Computed properties of AuZnAl4 (I41/amd)

AuZnAl4 was derived from NiZnAl4 (I41/amd) by replacing Ni by Au.

The DFT code relaxed the cell in r2SCAN, with the DFT code's soft PAW datasets, plane waves to 500 eV, Gaussian smearing of 0.1 eV. A copy was also relaxed with PBEsol.

Computing times, on virtual CPUs of a shared AMD EPYC server
Method | k-points | One run
r2SCAN | 7×7×7 | 67 s on 1 CPU
PBEsol | 7×7×7 | 34 s on 1 CPU
r2SCAN+rVV10 | 7×7×7 | 54 s on 1 CPU
HSE06 | 7×7×7 | 2 min on 8 CPUs
HISS | 7×7×7 | 1.9 min on 8 CPUs
One run is the wall time to compute the 12-atom cell from scratch, at fixed geometry with those k-points, plus any analysis of its bands, orbitals and charges, which differs between methods.

The resistivity is only the part that phonons cause in a perfect, ordered crystal, by the Boltzmann equation with harmonic phonons and no thermal expansion. In tests, half of 74 compounds measured 1.1 to 2 times r2SCAN's value, or 1.2 to 2.1 times PBEsol's, in part from their defects. A quarter measured more, carbides often several times as much, and a few about a third less than was computed. Spin-orbit coupling is left out, and can matter with Au: in tests with Ta, W, Re, Ir and Pt, leaving it out put the resistivity 4 to 36% low. The mean over directions is the inverse of the mean conductivity, and is near a polycrystal's value.

Property | r2SCAN | PBEsol
Formation energy (eV/atom) | −0.243 | −0.212
Volume per atom (Å³) | 17.59 | 17.55
Resistivity from phonons at 300 K (mean over directions), in μΩ cm | 7.21 | 7.71
Bulk modulus (GPa) | n/a | 96

It has no band gap in r2SCAN. It has none in HSE06 or HISS either.

At 0 K, r2SCAN finds no imaginary vibration in a supercell of 96 atoms.

The crystal is tetragonal (I41/amd). Its primitive cell in extended XYZ format, in Å:
12
Lattice="-2.9668 2.9668 5.9958 2.9668 -2.9668 5.9958 2.9668 2.9668 -5.9958" pbc="T T T"
Al 1.513 -1.483 7.495
Al 1.453 1.483 1.499
Al -1.483 1.513 4.497
Al 1.483 1.453 -1.499
Al 1.453 4.45 1.499
Al 1.513 1.483 7.495
Al 4.45 1.453 -1.499
Al 1.483 1.513 4.497
Au 2.967 0 2.998
Au 0 0 5.996
Zn 0 0 0
Zn 0 2.967 2.998